Nb2BiN (Pmm2)

Nb2BiN was derived from Nb2AsP (Pmm2; itself made from NbP by substitution) by replacing As by Bi, then replacing P by N.

How was it computed?
We optimised the atoms and lattice with plane-wave PBEsol in GPAW, keeping the symmetry. For comparison we relaxed it with the machine-learned potential PET-OMat-S.

Computing times, on virtual CPUs of a shared server
Method | k-points | One run
PBEsol (GPAW) | 11×11×3 | 3.1 min on 8 CPUs
MS2 (VASP) | 11×11×3 | not given
PET-OMat-S | n/a | under 1 s on 1 CPU
One run is the wall time to compute the 8-atom cell from scratch, at fixed geometry with those k-points, plus any analysis of its bands, orbitals and charges, which differs between methods.

An atom moved by 0.8 Å as the cell relaxed, so its bonds may not be those that it was built with. The cell's proportions changed by 42% as it relaxed. A machine-learned potential finds that this structure, once disturbed, distorts and gains at least 97 meV per atom. The density of states is a broadened average over interpolated bands, and can be 20% or more from the value at the Fermi level itself.

Where are the atoms?
The crystal is orthorhombic (Pmm2). Its primitive cell in extended XYZ format, in Å:
8
Lattice="2.9644 0 0 0 2.9738 0 0 0 14.8737" pbc="T T T"
N 1.482 1.487 9.295
N 0 1.487 11.826
Bi 0 0 0.918
Bi 1.482 0 5.823
Nb 0 0 8.525
Nb 0 1.487 3.566
Nb 1.482 1.487 13.484
Nb 1.482 0 10.973

What is known of its stability?
At 0 K, PET-OMat-S finds a vibration that is very soft or unstable.

What does the calculation predict?
Formation energy (eV/atom): PBEsol gives −0.236, PET-OMat-S gives −0.110
Volume per atom (Å³): PBEsol gives 16.39, PET-OMat-S gives 17.20
Density of states at E_F (states/eV per atom): PBEsol gives 0.64

It has no band gap in PBEsol, and the states at the Fermi level are mainly Nb d.